Trigonal Pb4CdS3Se2 from first principles

The starting structure is that of PbS (Fm-3m), with 1/5 of the Pb replaced by Cd and 2/5 of the S replaced by Se in one ordered arrangement.

How was it computed?
HSE06: hybrid DFT, gave the structure
r2SCAN: meta-GGA DFT, relaxed for itself
r2SCAN+rVV10+SOC: meta-GGA DFT, at the HSE06 geometry

Computing times, on virtual CPUs of a shared AMD EPYC server
Method | k-points | One run
HSE06 | 7×7×7 | 61 s on 16 CPUs
r2SCAN | 7×7×7 | 85 s on 2 CPUs
r2SCAN+rVV10+SOC | 7×7×7 | 2 min on 4 CPUs
HISS | 4×4×4 | 83 s on 2 CPUs
One run is the wall time to compute the 10-atom cell from scratch, at fixed geometry with those k-points, plus any analysis of its bands, orbitals and charges, which differs between methods.

The formation energy's elemental references include the S8 molecule.

Where are the atoms?
The crystal is trigonal (R3m). Its primitive cell in fractional coordinates:
a, b, c = 4.206, 4.206, 17.338 Å; α, β, γ = 90°, 96.97°, 120°
S 0.8042 0.9021 0.7063
S 0.1933 0.0967 0.29
S 0.3919 0.6959 0.0878
Se 0.6106 0.3053 0.9158
Se 0.9988 0.4994 0.4983
Cd 0.004 0.002 0.006
Pb 0.2049 0.6024 0.8073
Pb 0.4046 0.2023 0.607
Pb 0.5941 0.797 0.3911
Pb 0.7936 0.3968 0.1904

Cd has 3 S at 2.81 and 3 Se at 2.88 Å.

What is known of its stability?
At 0 K, PBEsol in a DFT program finds no imaginary vibration at the zone centre.

What does the calculation predict?
Method | Band gap (eV) | Formation energy (eV/atom) | Volume per atom (Å³) | Harmonic-mean hole mass (m_e)
HSE06 | 0.98 | −0.581 | 26.30 | n/a
r2SCAN | 0.83 | −0.678 | 26.37 | 0.25
r2SCAN+rVV10+SOC | 0.36 | n/a | n/a | 0.16

In HSE06 the gap is direct.